Relaxed structures: Pt2Pd3

In Pt2Pd3, one Pd atom in 15 (next to 8 Pd and 4 Pt) was replaced by Li or Au. All runs used one cell of 25 atoms, in which the atoms and the lattice relaxed.

Pt2Pd3 (I4/mmm), relaxed in r2SCAN:
{"group": "I4/mmm", "cell": {"a": 2.77, "c": 19.575}, "sites": [["Pd", "2a", 0, 0, 0], ["Pd", "4e", 0, 0, 0.2002], ["Pt", "4e", 0, 0, 0.4]]}

Pt2Pd3 (I4/mmm), relaxed in HSE12s:
{"group": "I4/mmm", "cell": {"a": 2.779, "c": 19.226}, "sites": [["Pd", "2a", 0, 0, 0], ["Pd", "4e", 0, 0, 0.2006], ["Pt", "4e", 0, 0, 0.3996]]}

Pt2Pd3 (I4/mmm), relaxed in HSE06:
{"group": "I4/mmm", "cell": {"a": 2.783, "c": 19.259}, "sites": [["Pd", "2a", 0, 0, 0], ["Pd", "4e", 0, 0, 0.2005], ["Pt", "4e", 0, 0, 0.3997]]}

Li substituting for Pd (next to 8 Pd and 4 Pt) in Pt2Pd3 (I4/mmm), 1 in 15, relaxed in r2SCAN:
{"group": "I4", "cell": {"a": 6.17, "c": 19.579}, "sites": [["Li", "2a", 0, 0, 0.9991], ["Pd", "2a", 0, 0, 0.598], ["Pd", "2a", 0, 0, 0.8], ["Pd", "8c", 0.0982, 0.2987, 0.0986], ["Pd", "8c", 0.1028, 0.2997, 0.3007], ["Pd", "8c", 0.107, 0.3029, 0.5002], ["Pt", "2a", 0, 0, 0.2], ["Pt", "2a", 0, 0, 0.4015], ["Pt", "8c", 0.0973, 0.2981, 0.9013], ["Pt", "8c", 0.1021, 0.3, 0.6995]]}

Li substituting for Pd (next to 8 Pd and 4 Pt) in Pt2Pd3 (I4/mmm), 1 in 15, relaxed in PBEsol:
{"group": "I4", "cell": {"a": 6.131, "c": 19.412}, "sites": [["Li", "2a", 0, 0, 0.9997], ["Pd", "2a", 0, 0, 0.5982], ["Pd", "2a", 0, 0, 0.8003], ["Pd", "8c", 0.0987, 0.2988, 0.0987], ["Pd", "8c", 0.1022, 0.2997, 0.3005], ["Pd", "8c", 0.1055, 0.3027, 0.5001], ["Pt", "2a", 0, 0, 0.1997], ["Pt", "2a", 0, 0, 0.4014], ["Pt", "8c", 0.0979, 0.2982, 0.9013], ["Pt", "8c", 0.1018, 0.2999, 0.6995]]}

Li substituting for Pd (next to 8 Pd and 4 Pt) in Pt2Pd3 (I4/mmm), 1 in 15, relaxed in HSE06:
{"group": "I4", "cell": {"a": 6.169, "c": 19.457}, "sites": [["Li", "2a", 0, 0, 0.0001], ["Pd", "2a", 0, 0, 0.5967], ["Pd", "2a", 0, 0, 0.7982], ["Pd", "8c", 0.0962, 0.2988, 0.0986], ["Pd", "8c", 0.105, 0.3001, 0.3015], ["Pd", "8c", 0.1111, 0.3027, 0.4999], ["Pt", "2a", 0, 0, 0.2017], ["Pt", "2a", 0, 0, 0.4018], ["Pt", "8c", 0.094, 0.2976, 0.9012], ["Pt", "8c", 0.1038, 0.3005, 0.6991]]}

Au substituting for Pd (next to 8 Pd and 4 Pt) in Pt2Pd3 (I4/mmm), 1 in 15, relaxed in r2SCAN:
{"group": "I4", "cell": {"a": 6.207, "c": 19.622}, "sites": [["Au", "2a", 0, 0, 0.0015], ["Pd", "2a", 0, 0, 0.5999], ["Pd", "2a", 0, 0, 0.7999], ["Pd", "8c", 0.0981, 0.2996, 0.5], ["Pd", "8c", 0.1008, 0.2997, 0.2996], ["Pd", "8c", 0.1012, 0.3018, 0.1008], ["Pt", "2a", 0, 0, 0.2003], ["Pt", "2a", 0, 0, 0.3996], ["Pt", "8c", 0.1003, 0.2997, 0.7003], ["Pt", "8c", 0.1005, 0.3016, 0.899]]}

Au substituting for Pd (next to 8 Pd and 4 Pt) in Pt2Pd3 (I4/mmm), 1 in 15, relaxed in PBEsol:
{"group": "I4", "cell": {"a": 6.166, "c": 19.461}, "sites": [["Au", "2a", 0, 0, 0.4014], ["Pd", "2a", 0, 0, 0.1999], ["Pd", "2a", 0, 0, 0], ["Pd", "8c", 0.0979, 0.2995, 0.9], ["Pd", "8c", 0.1006, 0.2997, 0.6996], ["Pd", "8c", 0.1011, 0.3017, 0.5007], ["Pt", "2a", 0, 0, 0.6001], ["Pt", "2a", 0, 0, 0.7997], ["Pt", "8c", 0.1003, 0.2997, 0.1003], ["Pt", "8c", 0.1006, 0.3015, 0.2991]]}

Au substituting for Pd (next to 8 Pd and 4 Pt) in Pt2Pd3 (I4/mmm), 1 in 15, relaxed in HSE12s:
{"group": "I4", "cell": {"a": 6.218, "c": 19.343}, "sites": [["Au", "2a", 0, 0, 0.0015], ["Pd", "2a", 0, 0, 0.5998], ["Pd", "2a", 0, 0, 0.7991], ["Pd", "8c", 0.101, 0.3023, 0.1009], ["Pd", "8c", 0.101, 0.2999, 0.5004], ["Pd", "8c", 0.1018, 0.3002, 0.2995], ["Pt", "2a", 0, 0, 0.2005], ["Pt", "2a", 0, 0, 0.4], ["Pt", "8c", 0.1005, 0.3023, 0.8989], ["Pt", "8c", 0.1025, 0.2999, 0.7]]}

Au substituting for Pd (next to 8 Pd and 4 Pt) in Pt2Pd3 (I4/mmm), 1 in 15, relaxed in HSE06:
{"group": "I4", "cell": {"a": 6.229, "c": 19.352}, "sites": [["Au", "2a", 0, 0, 0.0016], ["Pd", "2a", 0, 0, 0.5997], ["Pd", "2a", 0, 0, 0.7993], ["Pd", "8c", 0.1006, 0.2999, 0.5003], ["Pd", "8c", 0.1013, 0.3022, 0.101], ["Pd", "8c", 0.1019, 0.3001, 0.2995], ["Pt", "2a", 0, 0, 0.2004], ["Pt", "2a", 0, 0, 0.3999], ["Pt", "8c", 0.1005, 0.3021, 0.8989], ["Pt", "8c", 0.1019, 0.2999, 0.7]]}
